Relaxed structures from a DFT study of interstitial Ti in Si3N4 (P31c)

They can include metastable forms and reference structures, such as a clean host or a free molecule. Learned potentials proposed many of the starting structures, and made any amorphous part.

A periodic cell (N48Si36Ti, charge +3, atomic moments summing to 0.9 μB), relaxed in r2SCAN:
85
Lattice="3.8763 -6.7139 5.6197 -7.7525 0 5.6197 -3.8763 -6.7139 -5.6197" pbc="T T T"
N -3.868 -6.72 -3.974
N -2.524 -8.861 -2.562
N -6.322 -6.706 -2.591
N -2.61 -4.625 -2.599
N -1.683 -11.115 -1.289
N -5.004 -9.345 -1.285
N -8.783 -6.382 -1.281
N -1.042 -6.396 -1.27
N -5.554 -4.401 -1.285
N -1.171 -2.608 -1.286
Si -3.544 -8.408 -1.159
N -3.87 -6.721 -1.17
Si -5.496 -6.13 -1.181
Si -2.577 -5.579 -1.154
Si -1.384 -10.009 0.005
Si -6.186 -9.624 -0.047
Si -7.954 -7.271 -0.049
Si -0.23 -7.229 0.002
Si -5.229 -3.274 -0.001
Si -2.309 -2.887 -0.001
N -2.633 -8.838 0.226
N -6.331 -6.725 0.208
N -2.67 -4.577 0.226
N -1.127 -10.773 1.532
N -1.013 -7.072 1.534
N -5.052 -4.11 1.53
N -1.67 -2.315 1.528
N -5.73 -9.022 1.593
Si -10.348 -7.861 1.617
Si -2.564 -7.846 1.65
Si -5.504 -7.256 1.617
N -8.693 -7.19 1.6
N -3.882 -6.718 1.647
Si -3.573 -5.004 1.64
Si -1.634 -0.588 1.636
Si 0.32 -11.727 1.652
N -3.85 -11.213 2.463
N -7.758 -4.457 2.466
N -0.034 -4.49 2.464
Si -4.079 -12.902 2.796
Si -2.284 -10.535 2.814
Si -5.143 -10.179 2.814
Si -0.233 -6.185 2.814
Si -8.012 -6.094 2.829
Si 1.509 -3.889 2.813
Si -6.182 -3.802 2.795
Si -9.121 -3.429 2.815
Si -1.383 -3.448 2.796
Ti -7.736 -8.974 2.892
N -2.707 -8.863 3.019
N 1.428 -6.656 3.018
N -2.65 -4.601 3.032
N -6.544 -2.126 3.027
N -6.562 -11.197 3.067
N -6.417 -6.818 3.053
N -5.043 -9.328 4.331
N -1.038 -6.419 4.335
N -5.598 -4.428 4.334
N -3.895 -6.719 4.449
Si -2.566 -5.607 4.439
Si -7.454 -1.696 4.437
Si -6.446 -12.301 4.466
Si -3.556 -8.41 4.459
Si -5.52 -6.159 4.46
Si 2.245 -6.148 4.459
N -7.75 -8.957 5.114
N -0.004 -8.95 5.322
N -3.877 -2.246 5.26
Si -6.148 -9.628 5.628
Si -0.225 -7.264 5.619
Si -5.241 -3.265 5.569
N -6.537 -11.296 5.849
N -2.641 -8.832 5.839
N -6.341 -6.738 5.846
N 1.421 -6.728 5.84
N -2.66 -4.586 5.828
N -6.519 -2.123 5.824
N -1.041 -7.003 7.148
N -5.616 -9.02 7.154
Si -3.529 -5.026 7.243
N -4.952 -3.95 7.213
Si -2.556 -7.835 7.257
Si -5.514 -7.289 7.27
N -3.881 -6.702 7.267
N -3.876 -6.705 10.07

A periodic cell (N48Si36Ti, charge +3, atomic moments summing to 0.9 μB), relaxed in r2SCAN:
85
Lattice="3.8763 -6.7139 5.6197 -7.7525 0 5.6197 -3.8763 -6.7139 -5.6197" pbc="T T T"
N -3.888 -6.731 -3.983
N -2.678 -8.867 -2.603
N -6.333 -6.696 -2.605
N -2.698 -4.495 -2.571
N -1.725 -11.165 -1.291
N -5.052 -9.351 -1.293
N -8.798 -6.45 -1.293
N -1.043 -6.407 -1.293
N -5.574 -4.437 -1.289
N -1.204 -2.623 -1.317
Si -3.584 -8.435 -1.19
N -3.883 -6.73 -1.18
Si -5.519 -6.177 -1.167
Si -2.582 -5.608 -1.167
Si -1.369 -10.001 -0.053
Si -0.213 -7.294 -0.055
Si -6.193 -9.631 -0.01
Si -7.983 -7.294 -0.011
Si -5.269 -3.322 -0.007
Si -2.286 -2.937 0.005
N -2.647 -8.86 0.195
N -6.339 -6.76 0.216
N -2.664 -4.606 0.219
N -5.551 -9.06 1.517
N -8.801 -7.038 1.518
N -5.006 -4.083 1.524
N -1.737 -2.334 1.523
Si 0.338 -11.771 1.609
N -1.071 -10.686 1.589
Si -10.319 -7.866 1.625
Si -2.599 -7.89 1.614
Si -5.513 -7.334 1.629
N -0.955 -7.206 1.588
N -3.873 -6.746 1.637
Si -3.562 -5.042 1.642
Si -1.645 -0.602 1.645
N -3.904 -11.232 2.456
N -7.728 -4.537 2.453
N -0.006 -4.482 2.456
Si -4.111 -12.924 2.807
Si -2.359 -10.618 2.811
Si -5.256 -10.193 2.784
Si -7.961 -6.227 2.788
Si -0.267 -6.118 2.815
Si -6.164 -3.852 2.802
Si 1.567 -3.827 2.788
Si -9.012 -3.5 2.793
Si -1.37 -3.456 2.807
Ti 0.094 -8.961 2.893
N -6.529 -11.343 3.02
N -2.555 -8.889 3.048
N -6.328 -6.743 3.022
N -2.614 -4.652 3.012
N -6.604 -2.181 3.005
N 1.326 -6.855 3.052
N -5.014 -9.374 4.324
N -1.044 -6.427 4.338
N -5.561 -4.431 4.323
Si -6.446 -12.348 4.428
Si -3.556 -8.438 4.45
N -3.878 -6.75 4.443
Si -5.503 -6.16 4.429
Si -7.446 -1.719 4.444
Si 2.226 -6.181 4.458
Si -2.583 -5.611 4.455
N -0.007 -8.978 5.116
N -7.759 -8.982 5.248
N -3.89 -2.267 5.31
Si -6.195 -9.65 5.556
Si -0.237 -7.253 5.621
Si -5.239 -3.304 5.607
N -6.541 -11.327 5.818
N -2.64 -8.861 5.835
N 1.406 -6.76 5.842
N -6.341 -6.75 5.82
N -2.678 -4.607 5.833
N -6.534 -2.151 5.825
N -5.06 -4.138 7.139
N -5.728 -9.053 7.198
Si -5.513 -7.281 7.225
N -1.023 -7.097 7.15
Si -3.579 -5.03 7.249
Si -2.573 -7.872 7.259
N -3.892 -6.745 7.26
N -3.902 -6.743 10.058

A periodic cell (N48Si36Ti, charge +2, atomic moments summing to 1.7 μB), relaxed in r2SCAN:
85
Lattice="3.8763 -6.7139 5.6197 -7.7525 0 5.6197 -3.8763 -6.7139 -5.6197" pbc="T T T"
N -3.873 -6.715 -4.013
N -2.566 -8.871 -2.622
N -6.315 -6.722 -2.623
N -2.606 -4.62 -2.635
N -1.701 -11.135 -1.305
N -5.012 -9.342 -1.324
N -8.774 -6.402 -1.32
N -1.016 -6.387 -1.305
N -5.536 -4.41 -1.323
N -1.155 -2.612 -1.323
Si -3.536 -8.419 -1.205
N -3.856 -6.727 -1.21
Si -5.483 -6.139 -1.217
Si -2.556 -5.588 -1.197
Si -6.151 -9.633 -0.052
Si -1.353 -10.001 -0.045
Si -0.21 -7.257 -0.045
Si -7.955 -7.239 -0.046
Si -5.212 -3.284 -0.039
Si -2.293 -2.894 -0.04
N -2.622 -8.841 0.179
N -6.315 -6.728 0.176
N -2.657 -4.582 0.185
N -1.118 -10.777 1.493
N -5.615 -9.035 1.536
N -8.741 -7.082 1.544
N -0.999 -7.072 1.493
N -5.034 -4.113 1.493
N -1.662 -2.325 1.492
Si 0.329 -11.726 1.607
Si -2.543 -7.854 1.605
Si -10.342 -7.847 1.587
Si -5.48 -7.266 1.587
N -3.857 -6.722 1.606
Si -3.556 -5.013 1.601
Si -1.627 -0.595 1.601
N -3.833 -11.218 2.44
N -0.025 -4.502 2.44
N -7.741 -4.444 2.44
Ti -7.744 -8.959 2.592
Si -4.068 -12.903 2.763
Si -2.269 -10.538 2.773
Si -5.137 -10.18 2.788
Si -0.217 -6.196 2.773
Si -7.986 -6.09 2.793
Si 1.525 -3.895 2.792
Si -6.164 -3.806 2.764
Si -1.368 -3.458 2.763
Si -9.112 -3.43 2.773
N -6.526 -11.244 2.996
N -2.674 -8.862 2.985
N -6.372 -6.764 2.997
N 1.436 -6.681 2.984
N -2.644 -4.602 2.997
N -6.517 -2.128 2.999
N -5.001 -9.357 4.312
N -1.028 -6.429 4.297
N -5.562 -4.42 4.298
Si -6.437 -12.303 4.415
Si -3.538 -8.425 4.423
N -3.873 -6.729 4.412
Si -5.499 -6.16 4.415
Si 2.25 -6.155 4.422
Si -2.553 -5.611 4.403
Si -7.437 -1.701 4.403
N -7.739 -8.96 5.11
N 0.011 -8.96 5.28
N -3.871 -2.246 5.394
Si -6.154 -9.621 5.574
Si -0.215 -7.275 5.58
Si -5.252 -3.293 5.572
N -6.529 -11.3 5.8
N -2.615 -8.838 5.804
N -6.322 -6.741 5.8
N 1.429 -6.744 5.804
N -2.647 -4.596 5.796
N -6.51 -2.124 5.796
N -5.602 -9.029 7.112
N -1.023 -7.015 7.112
Si -2.539 -7.848 7.222
Si -5.506 -7.302 7.226
N -3.868 -6.732 7.226
Si -3.528 -5.055 7.207
N -4.992 -4.051 7.162
N -3.866 -6.713 10.032

A periodic cell (N48Si36Ti, charge -2), relaxed in r2SCAN:
85
Lattice="3.8763 -6.7139 5.6197 -7.7525 0 5.6197 -3.8763 -6.7139 -5.6197" pbc="T T T"
N -3.834 -6.719 -3.995
N -2.66 -8.823 -2.616
N -6.304 -6.729 -2.604
N -2.653 -4.542 -2.593
N -1.695 -11.097 -1.315
N -5.07 -9.3 -1.318
N -8.743 -6.449 -1.336
N -1.02 -6.397 -1.306
N -1.115 -2.63 -1.252
Si -3.597 -8.386 -1.211
N -3.882 -6.685 -1.204
Si -5.517 -6.108 -1.192
Si -2.564 -5.582 -1.181
N -5.629 -4.408 -1.225
Si -6.175 -9.579 0
Si -7.944 -7.258 -0.033
Si -0.224 -7.238 0.016
Si -5.246 -3.261 -0.032
Si -2.293 -2.884 -0.007
Si -1.466 -9.998 0.055
N -2.749 -8.855 0.167
N -6.309 -6.74 0.202
N -2.645 -4.569 0.206
N -1.233 -11.063 1.395
N -5.623 -9.008 1.525
N -8.745 -7.022 1.513
N -1.025 -6.969 1.537
N -5.004 -4.051 1.526
N -1.7 -2.296 1.515
Si 0.346 -11.692 1.555
Si -10.286 -7.819 1.619
Si -5.45 -7.291 1.622
N -3.826 -6.725 1.62
Si -3.551 -5.046 1.615
Si -1.594 -0.548 1.626
Si -2.484 -8.066 1.727
Ti -0.12 -9.133 2.23
N -3.786 -11.182 2.496
N -7.735 -4.468 2.489
N 0.002 -4.427 2.479
Si -4.037 -12.838 2.773
Si -2.175 -10.312 2.815
Si -7.942 -6.165 2.787
Si -0.233 -6.101 2.797
Si -6.161 -3.796 2.789
Si 1.584 -3.787 2.793
Si -9.07 -3.427 2.834
Si -1.376 -3.417 2.793
Si -5.023 -10.011 2.86
N -6.404 -11.276 2.994
N -3.378 -8.879 3.007
N -6.302 -6.668 3.01
N 1.401 -6.691 3.019
N -2.629 -4.598 3.007
N -6.533 -2.112 3.007
N -1.029 -6.379 4.33
N -5.574 -4.365 4.331
Si -6.373 -12.31 4.366
Si -5.52 -6.092 4.445
Si 2.267 -6.107 4.435
Si -2.574 -5.576 4.442
Si -7.417 -1.68 4.439
N -5.196 -9.33 4.514
N -3.911 -6.657 4.519
Si -3.761 -8.39 4.563
N 0.01 -8.947 5.22
N -3.87 -2.23 5.272
N -7.829 -8.954 5.455
Si -0.206 -7.253 5.589
Si -5.206 -3.252 5.606
N -6.43 -11.415 5.797
Si -6.289 -9.705 5.788
N -2.628 -8.78 5.817
N 1.446 -6.755 5.798
N -6.336 -6.692 5.832
N -2.656 -4.55 5.808
N -6.485 -2.098 5.819
N -0.99 -7.019 7.124
N -5.01 -4.063 7.144
N -5.498 -8.977 7.216
Si -2.538 -7.795 7.249
Si -5.488 -7.247 7.246
N -3.848 -6.657 7.269
Si -3.496 -4.952 7.271
N -3.86 -6.701 10.028

A periodic cell (N48Si36Ti, charge -3, atomic moments summing to 0.8 μB), relaxed in r2SCAN:
85
Lattice="3.8763 -6.7139 5.6197 -7.7525 0 5.6197 -3.8763 -6.7139 -5.6197" pbc="T T T"
Si -2.797 -7.875 -4
N -3.927 -6.543 -3.985
N -6.391 -6.77 -2.663
N -2.674 -4.54 -2.593
N -2.534 -8.855 -2.504
N -1.056 -2.469 -1.419
N -8.821 -6.395 -1.334
N -1.136 -6.394 -1.283
N -5.704 -4.493 -1.306
N -1.761 -11.161 -1.224
Si -3.652 -8.49 -1.224
N -3.989 -6.803 -1.243
Si -5.633 -6.241 -1.189
Si -2.711 -5.603 -1.196
Si -6.256 -9.675 -0.061
Si -1.43 -9.975 -0.006
Si -8.254 -7.446 -0.016
Si -0.32 -7.248 -0.028
Si -5.291 -3.377 -0.03
N -3.058 -4.694 0.136
N -2.737 -8.859 0.21
N -6.495 -6.853 0.167
Ti -2.291 -2.771 0.237
Si -0.148 -3.843 0.756
N -1.199 -10.736 1.533
N -5.636 -9.093 1.478
N -1.122 -7.031 1.52
N -5.172 -4.177 1.517
N -0.541 -2.135 1.488
Si 0.288 -11.628 1.636
Si -2.677 -7.863 1.624
Si -5.653 -7.359 1.585
N -8.911 -7.027 1.56
Si -3.696 -5.087 1.621
Si -1.576 -0.67 1.618
N -4.024 -6.802 1.65
N -3.921 -11.226 2.423
N -7.817 -4.487 2.497
N -0.037 -4.486 2.514
Si -1.689 -3.35 2.617
Si -5.269 -10.187 2.748
Si -4.141 -12.925 2.756
Si -2.365 -10.57 2.796
Si -8.083 -6.18 2.784
Si -0.302 -6.188 2.813
Si -6.243 -3.843 2.795
Si -9.125 -3.403 2.825
Si 1.578 -3.819 2.866
N -6.471 -2.133 2.943
N -6.541 -11.32 2.996
N -2.745 -8.885 3.012
N -6.44 -6.757 3.006
N 1.357 -6.704 2.995
N -2.722 -4.776 3.011
N -5.117 -9.357 4.281
N -1.06 -6.421 4.341
N -5.585 -4.459 4.284
N -1.259 -2.689 4.261
Si -7.38 -1.596 4.306
Si -6.452 -12.273 4.429
Si -3.636 -8.47 4.437
Si -5.58 -6.177 4.398
Si 2.204 -6.187 4.427
Si -2.624 -5.666 4.443
N -3.958 -6.784 4.467
N -0.227 -8.975 5.192
N -7.834 -8.937 5.279
N -3.958 -2.392 5.307
Si -6.25 -9.58 5.574
Si -0.277 -7.348 5.585
N -6.235 -1.736 5.603
Si -5.457 -3.348 5.658
N -6.587 -11.248 5.801
N -2.761 -8.927 5.82
N 1.407 -6.891 5.781
N -6.411 -6.738 5.815
N -2.693 -4.66 5.827
N -5.634 -9.032 7.106
N -1.097 -7.013 7.083
Si -2.6 -7.879 7.174
Si -5.566 -7.308 7.236
N -3.928 -6.755 7.238
Si -3.591 -5.053 7.243
N -5.045 -4.138 7.206
N -3.9 -6.641 10.003

A periodic cell (N96Si72Ti, charge +2, atomic moments summing to 1.7 μB), relaxed in r2SCAN:
169
Lattice="0 13.4278 0 11.6288 6.7139 0 -3.8763 6.7139 -11.2395" pbc="T T T"
Si 3.65 12.874 -11.238
Si 2.531 23.579 -11.238
Si 5.448 23.972 -11.238
N -2.677 8.86 -11.02
N 1.254 11.315 -11.019
N -2.458 13.394 -11.02
N 5.295 13.398 -11.02
N 1.207 15.568 -11.026
N -2.626 18.027 -11.026
N 5.135 18.031 -11.02
N 1.42 20.117 -11.026
N 5.079 22.285 -11.02
N 2.713 9.333 -9.707
N -1.725 11.114 -9.707
N 2.85 13.127 -9.707
N -1.16 16.045 -9.712
N 6.611 16.079 -9.707
N 2.191 17.828 -9.713
N -1.029 19.839 -9.713
N 6.743 19.805 -9.707
N 6.067 24.538 -9.707
Si 1.322 12.309 -9.595
Si 6.122 12.843 -9.595
Si -1.628 12.85 -9.591
N 0.001 13.426 -9.598
N 7.75 13.429 -9.598
Si 0.313 15.129 -9.601
Si 8.066 15.127 -9.591
Si -2.559 19.021 -9.601
Si 5.191 19.021 -9.591
Si 2.247 19.562 -9.601
N 3.878 20.144 -9.598
Si 4.185 21.847 -9.595
N -0.005 8.955 -8.744
N 3.881 15.669 -8.744
N 7.754 22.375 -8.744
Si -0.222 7.268 -8.438
Si 1.569 9.608 -8.433
Si -1.356 9.987 -8.426
Si 3.66 13.98 -8.433
Si -2.306 16.317 -8.437
Si 5.45 16.323 -8.426
Si 2.528 16.701 -8.437
Si 7.535 20.689 -8.426
Si 6.401 23.41 -8.433
N -2.63 8.824 -8.211
N 1.205 11.293 -8.215
N -2.45 13.453 -8.211
N 5.301 13.452 -8.215
N 1.244 15.547 -8.213
N -2.663 18.006 -8.213
N 5.081 18.008 -8.211
N 1.419 20.16 -8.214
N 5.123 22.253 -8.215
N -1.029 7.017 -6.893
N 2.187 9.032 -6.901
N -1.163 10.812 -6.899
N 6.59 10.806 -6.902
N 2.852 13.733 -6.902
N -1.685 15.743 -6.893
N 6.068 15.743 -6.899
N 2.715 17.525 -6.893
N 6.724 20.444 -6.899
Si 2.253 7.303 -6.803
Si 0.312 11.725 -6.792
Si 8.054 11.728 -6.803
N 0.001 13.428 -6.783
N 7.752 13.428 -6.783
Si -1.627 14.003 -6.789
Si 6.121 14.009 -6.792
Si 1.322 14.54 -6.803
Si 9.064 14.55 -6.789
Si 4.193 18.446 -6.789
N 3.876 20.143 -6.783
Si 5.196 21.264 -6.791
N 3.876 11.19 -5.926
N 7.753 17.904 -5.932
N 0 17.904 -5.848
Si -0.209 6.184 -5.632
Si 2.524 10.156 -5.625
Si 5.448 10.537 -5.625
Si 3.656 12.878 -5.625
Si -1.374 16.869 -5.632
Si 6.401 16.871 -5.625
Si 1.584 17.232 -5.632
Si 9.324 17.25 -5.625
Si 7.534 19.592 -5.625
N 1.426 6.706 -5.406
N 5.088 8.848 -5.405
N 1.242 11.312 -5.405
N 8.985 11.31 -5.406
N 5.299 13.41 -5.405
N 1.218 15.555 -5.405
N 8.972 15.557 -5.398
N 5.111 18.021 -5.398
N 9.175 20.134 -5.398
N 2.714 9.326 -4.092
N 6.072 11.115 -4.092
N 2.844 13.129 -4.092
N 6.6 16.049 -4.091
N 9.936 17.834 -4.091
N 6.722 19.83 -4.091
N -1.113 2.69 -4.034
Si 2.255 6.172 -3.992
N -0.99 6.334 -4.034
N 3.877 6.714 -3.971
Si 4.192 8.421 -3.985
Si 1.321 12.301 -3.985
Si 9.034 12.295 -3.992
Si 6.116 12.848 -3.985
N 0 13.428 -3.971
N 7.753 13.429 -3.971
Si 0.341 15.104 -3.991
Si 8.069 15.136 -3.979
N 2.104 17.833 -4.034
Si 5.197 19.014 -3.979
Si 9.992 19.563 -3.979
N 7.723 8.943 -3.142
N 0.007 8.983 -3.142
N 3.899 15.645 -3.142
Ti 0 4.476 -2.921
Si -0.243 7.339 -2.792
Si 7.516 7.25 -2.81
Si 9.272 9.549 -2.792
Si 1.585 9.629 -2.816
Si 6.375 9.986 -2.816
Si 3.67 13.956 -2.817
Si 5.469 16.312 -2.809
Si 2.6 16.683 -2.791
Si 10.273 16.723 -2.809
N 1.366 6.66 -2.574
N 5.106 8.83 -2.59
N 1.217 11.306 -2.589
N 9.056 11.281 -2.573
N 5.306 13.436 -2.59
N 9.014 15.537 -2.6
N 1.208 15.63 -2.573
N 5.072 17.996 -2.6
N 9.172 20.18 -2.6
N 2.741 4.084 -1.269
N 6.716 7.015 -1.279
N 2.177 9.014 -1.291
N 9.918 9.012 -1.269
N 6.611 10.806 -1.291
N 2.842 13.751 -1.291
N 10.598 13.76 -1.269
N 6.072 15.737 -1.279
N 10.47 17.533 -1.279
Si 4.21 5.017 -1.161
N 3.869 6.711 -1.171
Si 2.242 7.284 -1.157
Si 9.992 7.274 -1.161
Si 5.187 7.837 -1.166
Si 0.317 11.732 -1.166
Si 8.077 11.728 -1.157
N 0.001 13.437 -1.171
N 7.76 13.423 -1.171
Si 6.125 14.002 -1.166
Si 1.311 14.56 -1.157
Si 9.056 14.565 -1.161
N 0 4.476 -0.478
N 3.877 11.19 -0.326
N 7.753 17.904 -0.318
Si 1.588 3.819 -0.002
Si 2.527 10.15 -0.007
Si 10.265 10.144 -0.002
Si 5.453 10.542 -0.007
Si 3.65 12.88 -0.008
Si 11.404 12.894 -0.002

A periodic cell (N96Si72Ti), relaxed in r2SCAN:
169
Lattice="0 13.4278 0 11.6288 6.7139 0 -3.8763 6.7139 -11.2395" pbc="T T T"
N -2.676 8.857 -11.021
N 1.26 11.319 -11.019
N -2.457 13.397 -11.021
N 5.295 13.391 -11.019
N 1.204 15.567 -11.032
N -2.626 18.03 -11.032
N 5.13 18.03 -11.021
N 1.421 20.116 -11.032
N 5.072 22.288 -11.02
N 2.714 9.335 -9.712
N -1.72 11.114 -9.701
N 2.85 13.125 -9.712
N -1.162 16.048 -9.712
N 6.607 16.074 -9.7
N 2.188 17.826 -9.712
N -1.027 19.839 -9.713
N 6.739 19.81 -9.7
N 6.064 24.539 -9.712
Si 1.319 12.312 -9.599
Si -1.633 12.849 -9.593
Si 6.125 12.844 -9.599
N -0.003 13.427 -9.605
N 7.752 13.431 -9.605
Si 0.311 15.129 -9.607
Si 8.066 15.132 -9.593
Si -2.56 19.022 -9.608
Si 5.193 19.018 -9.593
Si 2.247 19.562 -9.607
N 3.878 20.14 -9.605
Si 4.183 21.843 -9.599
N -0.003 8.957 -8.747
N 3.88 15.667 -8.746
N 7.75 22.376 -8.746
Si -0.22 7.267 -8.43
Si 1.568 9.614 -8.441
Si -1.359 9.984 -8.427
Si 3.664 13.977 -8.441
Si -2.307 16.32 -8.429
Si 5.448 16.327 -8.427
Si 2.525 16.699 -8.429
Si 7.538 20.689 -8.427
Si 6.395 23.409 -8.441
N -2.629 8.819 -8.209
N 1.197 11.297 -8.219
N -2.448 13.457 -8.209
N 5.307 13.458 -8.22
N 1.249 15.533 -8.227
N -2.678 18.008 -8.227
N 5.074 18.009 -8.208
N 1.427 20.172 -8.228
N 5.124 22.244 -8.22
N -1.015 7.008 -6.894
N 2.2 9.046 -6.919
N -1.164 10.804 -6.897
N 6.57 10.813 -6.919
N 2.857 13.713 -6.919
N 6.06 15.748 -6.896
N -1.685 15.761 -6.893
N 2.698 17.517 -6.893
N 6.73 20.448 -6.897
Si 2.264 7.315 -6.817
Si 0.306 11.725 -6.791
Si 8.038 11.733 -6.817
N -0.004 13.423 -6.797
N 7.749 13.435 -6.797
Si -1.626 14.023 -6.784
Si 6.123 14.015 -6.791
Si 1.325 14.524 -6.816
Si 9.08 14.54 -6.784
Si 4.173 18.437 -6.784
N 3.882 20.142 -6.797
Si 5.198 21.259 -6.791
N 3.875 11.19 -5.933
N 7.752 17.904 -5.923
N -0.001 17.904 -5.783
Si -0.18 6.195 -5.584
Si 2.523 10.16 -5.629
Si 5.444 10.534 -5.629
Si 3.66 12.876 -5.629
Si -1.399 16.889 -5.582
Si 6.397 16.871 -5.617
Si 1.578 17.201 -5.583
Si 9.324 17.248 -5.617
Si 7.535 19.594 -5.617
N 1.448 6.741 -5.429
N 5.08 8.846 -5.408
N 1.243 11.319 -5.408
N 8.942 11.312 -5.43
N 5.303 13.405 -5.408
N 1.238 15.517 -5.429
N 8.966 15.557 -5.4
N 5.112 18.027 -5.4
N 9.178 20.129 -5.401
N -1.204 2.579 -4.078
N -1.041 6.466 -4.079
N 2.713 9.339 -4.095
N 6.059 11.108 -4.095
N 2.855 13.122 -4.095
N 6.594 16.038 -4.09
N 2.243 17.811 -4.078
N 9.948 17.834 -4.091
N 6.715 19.84 -4.091
Si 2.204 6.129 -4.003
N 3.856 6.716 -3.972
Si 4.18 8.41 -3.985
Si 1.317 12.317 -3.985
Si 9.096 12.272 -4.003
Si 6.131 12.844 -3.985
N 0.011 13.445 -3.973
N 7.761 13.409 -3.973
Si 8.068 15.113 -3.979
Si 0.329 15.17 -4.003
Si 5.177 19.026 -3.979
Si 10.012 19.574 -3.98
Ti -0.001 4.475 -3.274
N 0.007 8.968 -3.108
N 7.735 8.952 -3.108
N 3.885 15.652 -3.109
Si -0.239 7.293 -2.783
Si 7.524 7.259 -2.811
Si 1.579 9.619 -2.814
Si 9.309 9.575 -2.782
Si 6.384 9.987 -2.815
Si 3.664 13.965 -2.815
Si 5.457 16.316 -2.81
Si 2.557 16.703 -2.782
Si 10.275 16.711 -2.81
N 1.387 6.681 -2.575
N 5.108 8.832 -2.595
N 1.217 11.303 -2.595
N 9.026 11.29 -2.573
N 5.303 13.438 -2.596
N 8.998 15.547 -2.594
N 1.214 15.599 -2.574
N 5.088 18.004 -2.593
N 9.171 20.161 -2.594
N 6.717 7.016 -1.28
N 2.189 9.019 -1.286
N 6.599 10.815 -1.287
N 2.839 13.737 -1.287
N 6.07 15.738 -1.279
N 10.469 17.531 -1.279
N 2.752 4.083 -1.249
Si 4.209 5.016 -1.163
N 3.875 6.712 -1.165
Si 2.243 7.282 -1.167
Si 9.99 7.275 -1.163
Si 5.187 7.838 -1.174
N 9.911 9.003 -1.248
Si 0.316 11.731 -1.175
Si 8.076 11.731 -1.167
N -0.003 13.43 -1.165
N 7.755 13.43 -1.165
N 10.593 13.771 -1.249
Si 6.123 14.003 -1.175
Si 1.307 14.558 -1.167
Si 9.057 14.566 -1.163
N -0.001 4.476 -0.41
N 3.876 11.19 -0.323
N 7.752 17.904 -0.32
Si 1.577 3.825 -0.004
Si 7.526 6.161 -0.004
Si 10.275 10.149 -0.003
Si 2.526 10.152 -0.007
Si 5.45 10.541 -0.008
Si 3.651 12.879 -0.008
Si 11.403 12.882 -0.003
Si 6.407 16.866 -0.004
Si 9.323 17.258 -0.004
